Relaxed structures: Ti4C3O

In Ti4C3O, every C atom was replaced by N, Si or Ge. Each began in the structure of Ti4C3O, and the atoms and the lattice relaxed within its symmetry.

Ti4C3O (Cmmm), relaxed in r2SCAN (our DFT code):
{"group": "Cmmm", "cell": {"a": 6.122, "b": 8.617, "c": 3.038}, "sites": [["C", "2c", 0, 0.5, 0.5], ["C", "4e", 0.25, 0.25, 0], ["O", "2d", 0, 0, 0.5], ["Ti", "4g", 0.2376, 0.5, 0], ["Ti", "4j", 0, 0.2527, 0.5]]}

Ti4C3O (Cmmm), relaxed in PBEsol (VASP):
{"group": "Cmmm", "cell": {"a": 6.079, "b": 8.553, "c": 3.018}, "sites": [["C", "2c", 0, 0.5, 0.5], ["C", "4e", 0.25, 0.25, 0], ["O", "2d", 0, 0, 0.5], ["Ti", "4g", 0.2387, 0.5, 0], ["Ti", "4j", 0, 0.2523, 0.5]]}

Ti4C3O (Cmmm), relaxed in PBEsol+U (our DFT code):
{"group": "Cmmm", "cell": {"a": 6.108, "b": 8.607, "c": 3.034}, "sites": [["C", "2c", 0, 0.5, 0.5], ["C", "4e", 0.25, 0.25, 0], ["O", "2d", 0, 0, 0.5], ["Ti", "4g", 0.2378, 0.5, 0], ["Ti", "4j", 0, 0.2528, 0.5]]}

Ti4C3O (Cmmm), relaxed in HSE12s (our DFT code):
{"group": "Cmmm", "cell": {"a": 6.074, "b": 8.551, "c": 3.014}, "sites": [["C", "2c", 0, 0.5, 0.5], ["C", "4e", 0.25, 0.25, 0], ["O", "2d", 0, 0, 0.5], ["Ti", "4g", 0.2366, 0.5, 0], ["Ti", "4j", 0, 0.2527, 0.5]]}

Ti4C3O (Cmmm), relaxed in HSE06 (our DFT code):
{"group": "Cmmm", "cell": {"a": 6.09, "b": 8.57, "c": 3.022}, "sites": [["C", "2c", 0, 0.5, 0.5], ["C", "4e", 0.25, 0.25, 0], ["O", "2d", 0, 0, 0.5], ["Ti", "4g", 0.2367, 0.5, 0], ["Ti", "4j", 0, 0.2526, 0.5]]}

Ti4N3O (Cmmm), relaxed in r2SCAN (our DFT code):
{"group": "Cmmm", "cell": {"a": 6.0, "b": 8.506, "c": 3.005}, "sites": [["N", "2c", 0, 0.5, 0.5], ["N", "4e", 0.25, 0.25, 0], ["O", "2d", 0, 0, 0.5], ["Ti", "4g", 0.2312, 0.5, 0], ["Ti", "4j", 0, 0.2614, 0.5]]}

Ti4N3O (Cmmm), relaxed in PBEsol (VASP):
{"group": "Cmmm", "cell": {"a": 5.963, "b": 8.45, "c": 2.987}, "sites": [["N", "2c", 0, 0.5, 0.5], ["N", "4e", 0.25, 0.25, 0], ["O", "2d", 0, 0, 0.5], ["Ti", "4g", 0.2321, 0.5, 0], ["Ti", "4j", 0, 0.2607, 0.5]]}

Ti4N3O (Cmmm), relaxed in PBEsol+U (our DFT code):
{"group": "Cmmm", "cell": {"a": 5.989, "b": 8.493, "c": 3.003}, "sites": [["N", "2c", 0, 0.5, 0.5], ["N", "4e", 0.25, 0.25, 0], ["O", "2d", 0, 0, 0.5], ["Ti", "4g", 0.2315, 0.5, 0], ["Ti", "4j", 0, 0.261, 0.5]]}

Ti4N3O (Cmmm), relaxed in HSE12s (our DFT code):
{"group": "Cmmm", "cell": {"a": 5.942, "b": 8.441, "c": 2.98}, "sites": [["N", "2c", 0, 0.5, 0.5], ["N", "4e", 0.25, 0.25, 0], ["O", "2d", 0, 0, 0.5], ["Ti", "4g", 0.2302, 0.5, 0], ["Ti", "4j", 0, 0.2631, 0.5]]}

Ti4N3O (Cmmm), relaxed in HSE06 (our DFT code):
{"group": "Cmmm", "cell": {"a": 5.962, "b": 8.474, "c": 2.989}, "sites": [["N", "2c", 0, 0.5, 0.5], ["N", "4e", 0.25, 0.25, 0], ["O", "2d", 0, 0, 0.5], ["Ti", "4g", 0.2302, 0.5, 0], ["Ti", "4j", 0, 0.2637, 0.5]]}

Ti4Si3O (Cmmm), unstable to distortion according to a learned potential, relaxed in PBEsol (VASP):
{"group": "Cmmm", "cell": {"a": 7.402, "b": 10.003, "c": 3.11}, "sites": [["O", "2d", 0, 0, 0.5], ["Si", "2c", 0, 0.5, 0.5], ["Si", "4e", 0.25, 0.25, 0], ["Ti", "4g", 0.2157, 0, 0], ["Ti", "4j", 0, 0.2101, 0.5]]}

Ti4Si3O (Cmmm), unstable to distortion according to a learned potential, relaxed in PBEsol+U (our DFT code):
{"group": "Cmmm", "cell": {"a": 7.155, "b": 10.108, "c": 3.309}, "sites": [["O", "2d", 0, 0, 0.5], ["Si", "2c", 0, 0.5, 0.5], ["Si", "4e", 0.25, 0.25, 0], ["Ti", "4g", 0.1883, 0, 0], ["Ti", "4j", 0, 0.2492, 0.5]]}

Ti4Si3O (Cmmm), unstable to distortion according to a learned potential, relaxed in HSE12s (our DFT code):
{"group": "Cmmm", "cell": {"a": 7.07, "b": 10.067, "c": 3.325}, "sites": [["O", "2d", 0, 0, 0.5], ["Si", "2c", 0, 0.5, 0.5], ["Si", "4e", 0.25, 0.25, 0], ["Ti", "4g", 0.1808, 0, 0], ["Ti", "4j", 0, 0.2539, 0.5]]}

Ti4Si3O (Cmmm), unstable to distortion according to a learned potential, relaxed in HSE06 (our DFT code):
{"group": "Cmmm", "cell": {"a": 7.159, "b": 10.049, "c": 3.26}, "sites": [["O", "2d", 0, 0, 0.5], ["Si", "2c", 0, 0.5, 0.5], ["Si", "4e", 0.25, 0.25, 0], ["Ti", "4g", 0.1915, 0, 0], ["Ti", "4j", 0, 0.2514, 0.5]]}

Ti4Ge3O (Cmmm), unstable to distortion according to a learned potential, relaxed in PBEsol (VASP):
{"group": "Cmmm", "cell": {"a": 7.483, "b": 10.375, "c": 3.133}, "sites": [["Ge", "2c", 0, 0.5, 0.5], ["Ge", "4e", 0.25, 0.25, 0], ["O", "2d", 0, 0, 0.5], ["Ti", "4g", 0.2085, 0, 0], ["Ti", "4j", 0, 0.1965, 0.5]]}

Ti4Ge3O (Cmmm), unstable to distortion according to a learned potential, relaxed in PBEsol+U (our DFT code):
{"group": "Cmmm", "cell": {"a": 7.423, "b": 10.451, "c": 3.206}, "sites": [["Ge", "2c", 0, 0.5, 0.5], ["Ge", "4e", 0.25, 0.25, 0], ["O", "2d", 0, 0, 0.5], ["Ti", "4g", 0.2087, 0, 0], ["Ti", "4j", 0, 0.1968, 0.5]]}

Ti4Ge3O (Cmmm), unstable to distortion according to a learned potential, relaxed in HSE12s (our DFT code):
{"group": "Cmmm", "cell": {"a": 7.385, "b": 10.557, "c": 3.16}, "sites": [["Ge", "2c", 0, 0.5, 0.5], ["Ge", "4e", 0.25, 0.25, 0], ["O", "2d", 0, 0, 0.5], ["Ti", "4g", 0.2084, 0, 0], ["Ti", "4j", 0, 0.1914, 0.5]]}

Ti4Ge3O (Cmmm), unstable to distortion according to a learned potential, relaxed in HSE06 (our DFT code):
{"group": "Cmmm", "cell": {"a": 7.403, "b": 10.528, "c": 3.17}, "sites": [["Ge", "2c", 0, 0.5, 0.5], ["Ge", "4e", 0.25, 0.25, 0], ["O", "2d", 0, 0, 0.5], ["Ti", "4g", 0.2097, 0, 0], ["Ti", "4j", 0, 0.1925, 0.5]]}

Ti4N3O (Cmmm), held on the lattice of Ti4C3O, relaxed in r2SCAN (our DFT code):
{"group": "Cmmm", "cell": {"a": 6.122, "b": 8.618, "c": 3.039}, "sites": [["N", "2c", 0, 0.5, 0.5], ["N", "4e", 0.25, 0.25, 0], ["O", "2d", 0, 0, 0.5], ["Ti", "4g", 0.2296, 0.5, 0], ["Ti", "4j", 0, 0.2624, 0.5]]}

Ti4N3O (Cmmm), held on the lattice of Ti4C3O, relaxed in PBEsol (VASP):
{"group": "Cmmm", "cell": {"a": 6.079, "b": 8.553, "c": 3.018}, "sites": [["N", "2c", 0, 0.5, 0.5], ["N", "4e", 0.25, 0.25, 0], ["O", "2d", 0, 0, 0.5], ["Ti", "4g", 0.2303, 0.5, 0], ["Ti", "4j", 0, 0.2615, 0.5]]}

Ti4N3O (Cmmm), held on the lattice of Ti4C3O, relaxed in PBEsol+U (our DFT code):
{"group": "Cmmm", "cell": {"a": 6.108, "b": 8.607, "c": 3.034}, "sites": [["N", "2c", 0, 0.5, 0.5], ["N", "4e", 0.25, 0.25, 0], ["O", "2d", 0, 0, 0.5], ["Ti", "4g", 0.2299, 0.5, 0], ["Ti", "4j", 0, 0.2621, 0.5]]}

Ti4N3O (Cmmm), held on the lattice of Ti4C3O, relaxed in HSE12s (our DFT code):
{"group": "Cmmm", "cell": {"a": 6.074, "b": 8.551, "c": 3.014}, "sites": [["N", "2c", 0, 0.5, 0.5], ["N", "4e", 0.25, 0.25, 0], ["O", "2d", 0, 0, 0.5], ["Ti", "4g", 0.2284, 0.5, 0], ["Ti", "4j", 0, 0.2643, 0.5]]}

Ti4N3O (Cmmm), held on the lattice of Ti4C3O, relaxed in HSE06 (our DFT code):
{"group": "Cmmm", "cell": {"a": 6.09, "b": 8.57, "c": 3.022}, "sites": [["N", "2c", 0, 0.5, 0.5], ["N", "4e", 0.25, 0.25, 0], ["O", "2d", 0, 0, 0.5], ["Ti", "4g", 0.2284, 0.5, 0], ["Ti", "4j", 0, 0.2645, 0.5]]}
